Relaxed structures: Sn3SiGeC3

Sheets with different numbers of (0001) layers were taken from layered Sn3SiGeC3, stacked as in the bulk. Indices refer to the conventional cell of the ordered crystal (P3m1). Each sheet stands free in vacuum, and its atoms and in-plane lattice relaxed.

Sn3SiGeC3 (P3m1), relaxed in rev-vdW-DF2 (VASP):
{"group": "P3m1", "cell": {"a": 3.265, "c": 14.937}, "sites": [["C", "1a", 0, 0, 0.0916], ["C", "1a", 0, 0, 0.3445], ["C", "1a", 0, 0, 0.9912], ["Ge", "1b", "1/3", "2/3", 0.3014], ["Si", "1b", "1/3", "2/3", 0.138], ["Sn", "1a", 0, 0, 0.4962], ["Sn", "1c", "2/3", "1/3", 0.7203], ["Sn", "1c", "2/3", "1/3", 0.9167]]}

A sheet of Sn3SiGeC3 (P3m1), 1 layer, relaxed in rev-vdW-DF2 (VASP):
8
Lattice="3.2703 0 0 -1.6351 2.8322 0 0 0 24.522" pbc="T T F"
Sn 0 1.888 6.526
Sn 0 1.888 9.406
C 0 0 10.5
C 0 0 12.006
Si 1.635 0.944 12.694
Ge 1.635 0.944 15.134
C 0 0 15.785
Sn 0 0 18.036

A sheet of Sn3SiGeC3 (P3m1), 2 layers, relaxed in rev-vdW-DF2 (VASP):
16
Lattice="3.267 0 0 -1.6335 2.8293 0 0 0 39.2254" pbc="T T F"
Sn 0 1.886 6.445
Sn 0 1.886 9.326
C 0 0 10.423
C 0 0 11.928
Si 1.634 0.943 12.617
Ge 1.634 0.943 15.057
C 0 0 15.702
Sn 0 0 17.968
Sn 0 1.886 21.244
Sn 0 1.886 24.184
C 0 0 25.294
C 0 0 26.795
Si 1.634 0.943 27.486
Ge 1.634 0.943 29.925
C 0 0 30.577
Sn 0 0 32.829
